Relaxed structures from a DFT study of Ta on Ga's site in GaN (P63mc)

They can include metastable forms, forms that only their symmetry keeps from distorting, and reference structures, such as a clean host or a free molecule. Many lattices were held, and may come from another functional.

A supercell with the defect (35 Ga, 36 N and 1 Ta atoms, charge +2), relaxed in r2SCAN:
72
Lattice="9.567 0 0 4.7835 8.2853 0 0 0 10.3854" pbc="T T T"
Ga 3.244 1.862 0.017
Ga 6.323 1.862 0.017
Ga 4.783 4.602 0.003
Ga 7.926 4.64 0.018
Ga 11.207 4.64 0.017
Ga 6.387 7.305 0.017
Ga 12.746 7.305 0.017
Ga 9.567 7.364 0.012
N 9.567 1.841 1.921
N 3.189 1.842 1.957
N 6.378 1.842 1.957
N 4.783 4.603 1.952
N 7.971 4.602 1.957
N 11.162 4.602 1.957
N 6.377 7.364 1.957
N 9.567 7.364 1.958
N 12.757 7.363 1.957
Ga 1.643 0.892 2.631
Ga 4.784 0.914 2.61
Ga 7.924 0.892 2.631
Ga 3.196 3.686 2.609
Ga 6.371 3.686 2.609
Ga 9.567 3.738 2.631
Ga 4.783 6.435 2.609
Ga 7.978 6.447 2.61
Ga 11.155 6.447 2.61
N 1.592 0.922 4.562
N 4.783 0.92 4.555
N 7.975 0.922 4.562
N 3.19 3.683 4.555
N 6.377 3.683 4.555
N 9.567 3.679 4.562
N 4.784 6.442 4.555
N 7.973 6.444 4.555
N 11.161 6.444 4.555
Ga 3.198 1.848 5.189
Ga 6.369 1.848 5.19
Ga 9.567 1.841 5.191
Ga 4.783 4.603 5.194
Ga 7.962 4.607 5.19
Ga 11.172 4.607 5.19
Ga 6.377 7.353 5.19
Ga 9.567 7.364 5.194
Ga 12.757 7.353 5.189
N 3.194 1.844 7.15
N 6.378 7.358 7.15
N 9.567 7.364 7.149
N 12.756 7.358 7.15
N 6.373 1.844 7.15
N 9.567 1.841 7.176
N 4.783 4.602 7.151
N 7.967 4.605 7.15
N 11.167 4.605 7.15
Ga 1.618 0.906 7.718
Ga 7.949 0.906 7.718
Ga 9.567 3.709 7.717
Ga 4.783 0.914 7.776
Ga 3.194 3.685 7.78
Ga 6.373 3.685 7.78
Ga 4.783 6.438 7.78
Ga 7.977 6.446 7.776
Ga 11.156 6.446 7.776
N 1.605 0.914 9.743
N 4.783 0.912 9.738
N 7.962 0.914 9.743
N 3.187 3.681 9.743
N 6.38 3.681 9.743
N 9.567 3.694 9.743
N 4.783 6.446 9.743
N 7.979 6.448 9.738
N 11.155 6.448 9.738
Ta 9.567 1.841 10.356

A supercell with the defect (95 Ga, 96 N and 1 Ta atoms, charge +2), relaxed in r2SCAN:
192
Lattice="12.756 0 0 6.378 11.047 0 0 0 15.5782" pbc="T T T"
Ga 6.378 1.845 0.001
Ga 3.258 1.864 0.015
Ga 9.498 1.863 0.016
Ga 4.797 4.611 0.001
Ga 7.961 4.611 0
Ga 11.109 4.653 0.015
Ga 14.404 4.652 0.015
Ga 6.379 7.351 0.001
Ga 9.565 7.364 0.001
Ga 12.757 7.374 0.004
Ga 15.948 7.363 0.001
Ga 7.99 10.056 0.015
Ga 11.17 10.122 0.004
Ga 14.343 10.122 0.004
Ga 17.523 10.056 0.015
N 12.755 1.84 1.916
N 3.19 1.842 1.956
N 6.377 1.842 1.953
N 9.565 1.842 1.956
N 4.782 4.602 1.953
N 7.973 4.602 1.953
N 11.159 4.603 1.955
N 14.352 4.602 1.956
N 6.378 7.364 1.953
N 9.565 7.363 1.953
N 12.756 7.363 1.956
N 15.946 7.363 1.953
N 7.972 10.123 1.955
N 11.16 10.126 1.956
N 14.351 10.126 1.956
N 17.54 10.123 1.956
Ga 1.647 0.889 2.631
Ga 4.796 0.915 2.608
Ga 7.959 0.914 2.608
Ga 11.108 0.889 2.632
Ga 3.199 3.687 2.613
Ga 6.378 3.683 2.603
Ga 9.557 3.687 2.613
Ga 12.756 3.742 2.631
Ga 4.784 6.442 2.603
Ga 7.971 6.443 2.603
Ga 11.159 6.457 2.608
Ga 14.352 6.457 2.608
Ga 6.378 9.193 2.613
Ga 9.578 9.197 2.609
Ga 12.756 9.205 2.603
Ga 15.934 9.196 2.608
N 1.592 0.922 4.555
N 4.783 0.921 4.555
N 7.975 0.921 4.555
N 11.165 0.922 4.556
N 3.189 3.682 4.557
N 6.379 3.682 4.552
N 9.569 3.682 4.557
N 12.757 3.679 4.556
N 4.784 6.444 4.552
N 7.974 6.445 4.552
N 11.163 6.443 4.555
N 14.351 6.443 4.555
N 6.379 9.207 4.557
N 9.567 9.207 4.555
N 12.757 9.206 4.553
N 15.947 9.207 4.555
Ga 3.196 1.844 5.206
Ga 6.379 1.844 5.199
Ga 9.562 1.845 5.206
Ga 12.757 1.841 5.209
Ga 4.788 4.605 5.198
Ga 7.97 4.605 5.198
Ga 11.157 4.607 5.206
Ga 14.357 4.607 5.206
Ga 6.379 7.361 5.198
Ga 9.566 7.364 5.199
Ga 12.757 7.367 5.199
Ga 15.948 7.364 5.199
Ga 7.974 10.12 5.206
Ga 11.164 10.126 5.199
Ga 14.35 10.126 5.199
Ga 17.54 10.119 5.206
N 3.187 1.84 7.155
N 6.377 1.841 7.15
N 9.568 1.84 7.155
N 12.755 1.841 7.157
N 4.783 4.602 7.15
N 7.972 4.603 7.15
N 11.162 4.601 7.155
N 14.348 4.601 7.155
N 6.377 7.364 7.15
N 9.566 7.364 7.151
N 12.755 7.364 7.151
N 15.945 7.364 7.15
N 7.972 10.128 7.155
N 11.161 10.126 7.151
N 14.35 10.126 7.151
N 17.539 10.128 7.155
Ga 1.595 0.919 7.795
Ga 4.785 0.919 7.789
Ga 7.969 0.919 7.788
Ga 11.159 0.919 7.795
Ga 3.191 3.684 7.789
Ga 6.377 3.682 7.789
Ga 9.564 3.684 7.789
Ga 12.755 3.684 7.795
Ga 4.783 6.444 7.789
Ga 7.972 6.444 7.789
Ga 11.161 6.447 7.789
Ga 14.35 6.447 7.789
Ga 6.377 9.202 7.789
Ga 9.569 9.204 7.789
Ga 12.755 9.205 7.788
Ga 15.942 9.204 7.789
N 4.785 0.921 9.746
N 7.971 0.921 9.746
N 3.191 3.684 9.747
N 6.379 3.684 9.745
N 9.566 3.685 9.747
N 4.784 6.445 9.745
N 7.973 6.445 9.746
N 11.162 6.447 9.746
N 14.351 6.447 9.746
N 6.379 9.205 9.747
N 9.569 9.206 9.746
N 12.757 9.207 9.745
N 15.944 9.206 9.746
N 1.595 0.921 9.759
N 11.162 0.921 9.759
N 12.756 3.683 9.759
Ga 3.199 1.846 10.371
Ga 6.378 1.844 10.378
Ga 9.558 1.846 10.371
Ga 12.756 1.842 10.373
Ga 4.788 4.606 10.379
Ga 7.969 4.606 10.379
Ga 11.155 4.61 10.372
Ga 14.358 4.61 10.372
Ga 6.378 7.361 10.379
Ga 9.566 7.365 10.378
Ga 12.756 7.368 10.378
Ga 15.947 7.365 10.378
Ga 7.975 10.118 10.372
Ga 11.164 10.126 10.378
Ga 14.349 10.126 10.378
Ga 17.538 10.118 10.371
N 3.196 1.845 12.342
N 6.377 1.843 12.339
N 9.558 1.845 12.342
N 4.784 4.603 12.34
N 7.97 4.603 12.34
N 11.154 4.608 12.343
N 14.356 4.607 12.342
N 6.377 7.363 12.34
N 9.564 7.363 12.339
N 12.755 7.365 12.339
N 15.945 7.363 12.339
N 7.973 10.118 12.343
N 11.161 10.126 12.339
N 14.349 10.126 12.339
N 17.538 10.117 12.342
N 12.755 1.84 12.374
Ga 1.621 0.905 12.906
Ga 11.133 0.904 12.905
Ga 12.755 3.713 12.906
Ga 4.793 0.915 12.969
Ga 7.961 0.916 12.969
Ga 3.197 3.687 12.971
Ga 6.377 3.683 12.974
Ga 9.557 3.687 12.97
Ga 4.783 6.444 12.974
Ga 7.971 6.444 12.974
Ga 11.16 6.455 12.969
Ga 14.35 6.455 12.969
Ga 6.377 9.195 12.971
Ga 9.575 9.199 12.969
Ga 12.755 9.206 12.974
Ga 15.935 9.199 12.969
N 1.607 0.918 14.937
N 4.79 0.914 14.931
N 7.967 0.915 14.931
N 11.147 0.913 14.937
N 3.19 3.683 14.935
N 6.379 3.68 14.934
N 9.569 3.683 14.935
N 12.759 3.694 14.937
N 4.782 6.446 14.934
N 7.975 6.446 14.934
N 11.165 6.452 14.931
N 14.348 6.452 14.931
N 6.379 9.208 14.935
N 9.576 9.204 14.931
N 12.756 9.206 14.934
N 15.937 9.204 14.931
Ta 12.754 1.84 15.544

A supercell with the defect (35 Ga, 36 N and 1 Ta atoms, charge +2), relaxed in HSE06 with r2SCAN's correction to the forces for the k-mesh:
72
Lattice="9.5511 0 0 4.7755 8.2715 0 0 0 10.3603" pbc="T T T"
Ga 3.242 1.862 0.017
Ga 6.314 1.862 0.017
Ga 4.778 4.598 0.003
Ga 7.915 4.635 0.017
Ga 11.192 4.635 0.017
Ga 6.379 7.295 0.017
Ga 12.728 7.295 0.017
Ga 9.553 7.355 0.011
N 9.549 1.835 1.913
N 4.773 4.593 1.948
N 3.182 1.837 1.952
N 6.364 1.837 1.952
N 7.955 4.592 1.952
N 11.142 4.592 1.952
N 6.364 7.349 1.952
N 9.548 7.35 1.954
N 12.733 7.349 1.952
Ga 1.641 0.887 2.622
Ga 4.773 0.91 2.603
Ga 7.906 0.887 2.622
Ga 3.189 3.678 2.603
Ga 6.357 3.678 2.603
Ga 9.549 3.733 2.622
Ga 4.773 6.423 2.603
Ga 7.963 6.435 2.603
Ga 11.134 6.435 2.603
N 1.593 0.922 4.55
N 4.778 0.92 4.544
N 7.964 0.922 4.55
N 3.188 3.679 4.545
N 6.369 3.679 4.545
N 9.554 3.676 4.55
N 4.778 6.434 4.545
N 7.963 6.436 4.544
N 11.145 6.436 4.544
Ga 3.196 1.847 5.176
Ga 6.36 1.847 5.176
Ga 9.553 1.84 5.172
Ga 4.778 4.597 5.182
Ga 7.95 4.602 5.176
Ga 11.156 4.602 5.176
Ga 6.368 7.343 5.176
Ga 12.738 7.343 5.176
Ga 9.553 7.355 5.181
N 3.186 1.839 7.134
N 6.36 1.839 7.134
N 4.773 4.593 7.135
N 7.952 4.595 7.134
N 11.145 4.595 7.134
N 6.365 7.344 7.134
N 9.548 7.35 7.133
N 12.732 7.344 7.134
N 9.549 1.836 7.157
Ga 1.612 0.904 7.693
Ga 7.934 0.904 7.693
Ga 9.549 3.7 7.693
Ga 4.773 0.911 7.757
Ga 3.186 3.677 7.761
Ga 6.36 3.677 7.761
Ga 4.773 6.426 7.761
Ga 7.962 6.434 7.757
Ga 11.136 6.434 7.757
N 1.602 0.917 9.722
N 4.778 0.914 9.716
N 7.955 0.917 9.721
N 3.184 3.677 9.721
N 6.372 3.677 9.721
N 9.554 3.687 9.722
N 4.778 6.438 9.721
N 7.968 6.439 9.716
N 11.139 6.439 9.716
Ta 9.554 1.84 10.33

A supercell with the defect (35 Ga, 36 N and 1 Ta atoms, charge +2), relaxed in PBEsol with r2SCAN's correction to the forces for the k-mesh:
72
Lattice="9.5416 0 0 4.7708 8.2633 0 0 0 10.3637" pbc="T T T"
Ga 3.238 1.861 0.018
Ga 6.309 1.861 0.018
Ga 4.774 4.593 0.004
Ga 7.908 4.631 0.018
Ga 11.181 4.63 0.018
Ga 6.373 7.289 0.018
Ga 9.545 7.348 0.013
Ga 12.716 7.289 0.018
N 9.538 1.833 1.916
N 4.768 4.588 1.948
N 3.178 1.835 1.952
N 6.358 1.835 1.953
N 7.946 4.588 1.952
N 11.13 4.587 1.952
N 6.357 7.341 1.952
N 9.539 7.342 1.953
N 12.72 7.341 1.952
Ga 1.636 0.887 2.624
Ga 4.768 0.909 2.605
Ga 7.899 0.887 2.624
Ga 3.185 3.674 2.605
Ga 6.351 3.675 2.605
Ga 9.538 3.727 2.624
Ga 4.768 6.416 2.605
Ga 7.954 6.428 2.605
Ga 11.123 6.428 2.605
N 4.774 0.92 4.545
N 3.185 3.676 4.545
N 6.363 3.676 4.545
N 4.774 6.428 4.545
N 7.955 6.43 4.545
N 11.134 6.43 4.545
N 1.591 0.922 4.551
N 7.956 0.922 4.551
N 9.545 3.673 4.551
Ga 3.192 1.846 5.179
Ga 6.354 1.846 5.179
Ga 9.544 1.839 5.177
Ga 4.773 4.593 5.184
Ga 7.943 4.598 5.179
Ga 11.145 4.598 5.179
Ga 6.363 7.336 5.179
Ga 9.544 7.348 5.184
Ga 12.726 7.336 5.179
N 3.183 1.837 7.134
N 6.352 1.837 7.134
N 4.768 4.588 7.135
N 7.943 4.591 7.135
N 11.135 4.591 7.134
N 6.358 7.335 7.134
N 9.539 7.342 7.134
N 12.719 7.335 7.134
N 9.539 1.833 7.159
Ga 1.611 0.902 7.7
Ga 7.925 0.902 7.7
Ga 9.539 3.697 7.7
Ga 4.768 0.91 7.76
Ga 3.183 3.673 7.765
Ga 6.353 3.673 7.765
Ga 4.768 6.419 7.765
Ga 7.954 6.427 7.76
Ga 11.124 6.427 7.76
N 1.607 0.914 9.721
N 4.774 0.913 9.717
N 7.94 0.913 9.72
N 3.182 3.674 9.721
N 6.366 3.674 9.721
N 9.546 3.69 9.721
N 4.774 6.432 9.721
N 7.962 6.434 9.717
N 11.128 6.433 9.717
Ta 9.544 1.839 10.331
